Relaxed structures: Ba2ZnO2Br2

In Ba2ZnO2Br2, a fraction x of the Ba atoms was replaced by Sr. Every composition used one cell of 7 atoms with 2 of these sites, and the atoms and the lattice relaxed.

Ba2ZnO2Br2 (C2/m), relaxed in MS-PBEl (VASP):
{"group": "C2/m", "cell": {"a": 11.84, "b": 4.32, "c": 8.418, "beta": 121.3}, "sites": [["Ba", "4i", 0.1998, 0, 0.7685], ["Br", "4i", 0.0684, 0.5, 0.3495], ["O", "4i", 0.1695, 0, 0.0598], ["Zn", "2a", 0, 0, 0]]}

BaSrZnO2Br2 (Cm), relaxed in PBEsol (our DFT code):
{"group": "Cm", "cell": {"a": 11.558, "b": 4.078, "c": 7.935, "beta": 121.67}, "sites": [["Ba", "2a", 0.3059, 0.5, 0.2418], ["Br", "2a", 0.0761, 0.5, 0.3668], ["Br", "2a", 0.4318, 0, 0.6605], ["O", "2a", 0.1689, 0, 0.0515], ["O", "2a", 0.3235, 0.5, 0.9283], ["Sr", "2a", 0.1996, 0, 0.7699], ["Zn", "2a", 0.4943, 0.5, 0.9813]]}

BaSrZnO2Br2 (Cm), relaxed in MS-PBEl (VASP):
{"group": "Cm", "cell": {"a": 11.684, "b": 4.2, "c": 8.28, "beta": 121.29}, "sites": [["Ba", "2a", 0.3022, 0.5, 0.2329], ["Br", "2a", 0.0761, 0.5, 0.3682], ["Br", "2a", 0.4324, 0, 0.6596], ["O", "2a", 0.1682, 0, 0.0507], ["O", "2a", 0.3247, 0.5, 0.9299], ["Sr", "2a", 0.2016, 0, 0.7755], ["Zn", "2a", 0.4947, 0.5, 0.983]]}
